Orthorhombic Ag2PbSe3 from first principles

Ag2PbSe3 was built from Ag2GeS3 (Cmc21) by replacing Ge by Pb, then replacing S by Se.

Structure relaxed by PBEsol in the program GPAW. Relaxed separately: the machine-learned potential MACE-MPA-0 and r2SCAN (VASP).

Computing times, on virtual CPUs of a shared Intel Xeon server
Method | k-points | One run
PBEsol (GPAW) | 5×5×4 | 2.5 min on 6 CPUs
r2SCAN (VASP) | 5×5×4 | not given
MACE-MPA-0 | n/a | under 1 s on 1 CPU
One run is the wall time to compute the 12-atom cell from scratch, at fixed geometry with those k-points, plus any analysis of its bands, orbitals and charges, which differs between methods.

The density of states is a broadened average over interpolated bands, and can be 20% or more from the value at the Fermi level itself.

The crystal is orthorhombic (Cmc21). Its primitive cell in fractional coordinates:
a, b, c = 7.435, 7.435, 7.041 Å; α, β, γ = 90°, 90°, 59.43°
Se 0.6835 0.3165 0.8747
Se 0.3165 0.6835 0.3747
Se 0.0097 0.3342 0.3669
Se 0.9903 0.6658 0.8669
Se 0.6658 0.9903 0.3669
Se 0.3342 0.0097 0.8669
Pb 0.6747 0.3253 0.4824
Pb 0.3253 0.6747 0.9824
Ag 0.0041 0.3354 0.9981
Ag 0.9959 0.6646 0.4981
Ag 0.6646 0.9959 0.9981
Ag 0.3354 0.0041 0.4981

Method | Formation energy (eV/atom) | Volume per atom (Å³) | Bulk modulus (GPa) | Density of states within 0.4 eV of E_F (states/eV per atom)
PBEsol | −0.070 | 27.93 | n/a | 0.48
MACE-MPA-0 | −0.149 | 29.65 | 42 | n/a
r2SCAN | −0.179 | 28.93 | n/a | n/a

It has no band gap in PBEsol, and the states at the Fermi level are mainly Se p and Ag d.

At 0 K, MACE-MPA-0 finds no imaginary vibration at the zone centre.